Trigonal SrLaIr from first principles

The starting structure is a calculated one from the Alexandria database (agm003160172).

r2SCAN: meta-GGA DFT (our DFT code), gave the structure
HSE06: hybrid DFT (our DFT code), relaxed for itself

Computing times, on virtual CPUs of a shared AMD EPYC server
Method | k-points | One run
r2SCAN (our DFT code) | 11×11×6 | 60 s on 1 CPU
TPSS (VASP) | 11×11×6 | not given
HSE06 (our DFT code) | 9×9×5 | 1.7 min on 4 CPUs
One run is the wall time to compute the 3-atom cell from scratch, at fixed geometry with those k-points, plus any analysis of its bands, orbitals and charges, which differs between methods.

The plasma energy is the unscreened one, from the bands' slopes on the Fermi surface, which was sampled on a fine grid of its own, and not on the k-mesh. It is not the plasmon's energy, which is shifted by transitions between bands. Among metals that have been measured, Drude fits to optical data mostly come within 10% of such values for simple and noble metals. They are up to about 40% lower for transition metals and their compounds, and lower still for strongly correlated ones. The mean over directions is a root mean square. Spin-orbit coupling can matter with Ir: in tests on metals with 5d elements, it lowered the plasma energy by 5% typically and 17% at most. The resistivity is only the part that phonons cause in a perfect, ordered crystal, by the Boltzmann equation with harmonic phonons and no thermal expansion. In tests, half of 74 compounds measured 1.1 to 2 times r2SCAN's value, or 1.2 to 2.1 times PBEsol's, in part from their defects. A quarter measured more, carbides often several times as much, and a few about a third less than was computed. Spin-orbit coupling is left out, and can matter with Ir: in tests with Ta, W, Re, Ir and Pt, leaving it out put the resistivity 4 to 36% low. The mean over directions is the inverse of the mean conductivity, and is near a polycrystal's value. HSE06 tends to make a metal's bands too wide and its moments too large, so a GGA is often nearer to measurement.

The crystal is trigonal (P3m1). Its primitive cell in JSON:
{"lattice_angstrom": [[4.2471, 0.0, 0.0], [-2.1236, 3.6781, 0.0], [0.0, 0.0, 6.9739]], "species": ["Sr", "La", "Ir"], "fractional": [[0.0, 0.0, 0.0045], [0.3333, 0.6667, 0.4554], [0.6667, 0.3333, 0.2642]]}

Method | Formation energy (eV/atom) | Volume per atom (Å³) | Resistivity from phonons at 300 K (mean over directions), in μΩ cm | Drude plasma energy (mean over directions), in eV
r2SCAN | −0.457 | 36.31 | 43.5 | 2.46
HSE06 | −0.429 | 36.34 | n/a | n/a

It has no band gap in r2SCAN. It has none in HSE06 either. SOGGA in the program VASP disagrees on the formation energy, giving −0.234 eV/atom. Local-orbital vdW-DF-C09 in the program SIESTA disagrees on the volume per atom, giving 32.69 Å³.

At 0 K, r2SCAN finds no imaginary vibration in a supercell of 96 atoms.